Crystal record: In2GaAl3Sb6 (P3m1)

In2GaAl3Sb6 was modelled from In2GaAl3As6 (P3m1; itself made from InAs by substitution) by replacing As by Sb.

Method
We optimised the atoms and lattice with plane-wave PBE in our DFT code, keeping the symmetry. We then ran the hybrid PBEsol0 (VASP) on the result. For comparison we relaxed it with the machine-learned potential PET-OMat-S.

Computing times, on virtual CPUs of a shared Intel Xeon (Granite Rapids) server
Method | k-points | One run
PBE (our DFT code) | 7×7×1 | 2 min on 1 CPU
r2SCAN (our DFT code) | 7×7×1 | 51 s on 1 CPU
PBEsol0 (VASP) | 4×4×1 | not given
PET-OMat-S | n/a | under 1 s on 1 CPU
One run is the wall time to compute the 12-atom cell from scratch, at fixed geometry with those k-points, plus any analysis of its bands, orbitals and charges, which differs between methods.

Properties
Band gap (eV): PBE gives 0.00, PBEsol0 gives 1.13
Formation energy (eV/atom): PBE gives −0.125, PET-OMat-S gives −0.114
Volume per atom (Å³): PBE gives 32.16, PET-OMat-S gives 32.25
Bulk modulus (GPa): PBE gives 43, PET-OMat-S gives 44

It has no band gap in PBE.

Stability
At 0 K, PBE finds no imaginary vibration at the zone centre.

Structure
data_In2GaAl3Sb6
_symmetry_space_group_name_H-M 'P3m1'
_symmetry_Int_Tables_number 156
_cell_length_a 4.482
_cell_length_b 4.482
_cell_length_c 22.19
_cell_angle_alpha 90
_cell_angle_beta 90
_cell_angle_gamma 120
loop_
_atom_site_label
_atom_site_fract_x
_atom_site_fract_y
_atom_site_fract_z
Al1 0.6667 0.3333 0.4975
Al2 0.3333 0.6667 0.336
Al3 0.6667 0.3333 0.836
Ga1 0.3333 0.6667 0.9971
Sb1 0.6667 0.3333 0.2971
Sb2 0.3333 0.6667 0.1188
Sb3 0.6667 0.3333 0.6189
Sb4 0.3333 0.6667 0.4583
Sb5 0.6667 0.3333 0.9583
Sb6 0.3333 0.6667 0.7972
In1 0.6667 0.3333 0.1679
In2 0.3333 0.6667 0.6681